Relaxed structures: TaNbN2

Films of TaNbN2 with (11-20) faces were cut to different thicknesses. Each has the bulk's composition, and bare surfaces. The in-plane lattice was held at the bulk's, and all atoms relaxed.

The (11-20) surface of TaNbN2 (P-6m2), 4.4 Å film, relaxed in LDA (VASP):
12
Lattice="5.7014 0 0 0 5.0525 0 0 0 15.917" pbc="T T F"
Nb 2.851 2.616 6.579
Ta 0 2.662 6.591
N 1.424 4.109 6.642
N 4.277 4.109 6.642
N 1.413 1.67 7.959
N 4.288 1.67 7.959
Ta 0 5.047 7.959
Nb 2.851 5.043 7.959
Nb 2.851 2.616 9.338
Ta 0 2.662 9.326
N 1.424 4.109 9.275
N 4.277 4.109 9.275

The (11-20) surface of TaNbN2 (P-6m2), 5.8 Å film, relaxed in LDA (VASP):
16
Lattice="5.7014 0 0 0 5.0525 0 0 0 17.3756" pbc="T T F"
Nb 2.851 2.631 6.593
Ta 0 2.651 6.608
N 1.42 4.093 6.668
N 4.281 4.093 6.668
Ta 0 0.006 7.925
Nb 2.851 0.004 7.932
N 1.415 1.682 7.923
N 4.287 1.682 7.923
Nb 2.851 2.53 9.444
Ta 0 2.532 9.451
N 1.415 4.208 9.452
N 4.287 4.208 9.452
N 1.42 1.567 10.708
N 4.281 1.567 10.708
Ta 0 0.125 10.768
Nb 2.851 0.104 10.783

The (11-20) surface of TaNbN2 (P-6m2), 7.3 Å film, relaxed in LDA (VASP):
20
Lattice="5.7014 0 0 0 5.0525 0 0 0 18.8341" pbc="T T F"
Ta 0 2.641 6.595
Nb 2.851 2.62 6.584
N 1.42 4.086 6.669
N 4.281 4.086 6.669
Ta 0 0.005 7.93
Nb 2.851 0.003 7.936
N 1.418 1.677 7.94
N 4.283 1.677 7.94
Ta 0 2.54 9.417
Nb 2.851 2.536 9.417
N 1.409 4.247 9.417
N 4.292 4.247 9.417
Ta 0 0.005 10.904
Nb 2.851 0.003 10.898
N 1.418 1.677 10.894
N 4.283 1.677 10.894
Ta 0 2.641 12.24
Nb 2.851 2.62 12.25
N 1.42 4.086 12.165
N 4.281 4.086 12.165

The (11-20) surface of TaNbN2 (P-6m2), 8.8 Å film, relaxed in LDA (VASP):
24
Lattice="5.7014 0 0 0 5.0525 0 0 0 20.2926" pbc="T T F"
Ta 0 2.636 6.592
Nb 2.851 2.616 6.583
N 1.419 4.081 6.66
N 4.282 4.081 6.66
Ta 0 0.001 7.923
Nb 2.851 0 7.928
N 1.418 1.675 7.952
N 4.284 1.675 7.952
Ta 0 2.542 9.422
Nb 2.851 2.541 9.42
N 1.416 4.234 9.422
N 4.286 4.234 9.422
Ta 0 0.016 10.871
Nb 2.851 0.014 10.872
N 1.416 1.708 10.871
N 4.286 1.708 10.871
N 1.418 4.201 12.341
N 4.284 4.201 12.341
Ta 0 2.527 12.37
Nb 2.851 2.526 12.365
N 1.419 1.554 13.632
N 4.282 1.554 13.632
Ta 0 0.11 13.701
Nb 2.851 0.09 13.709
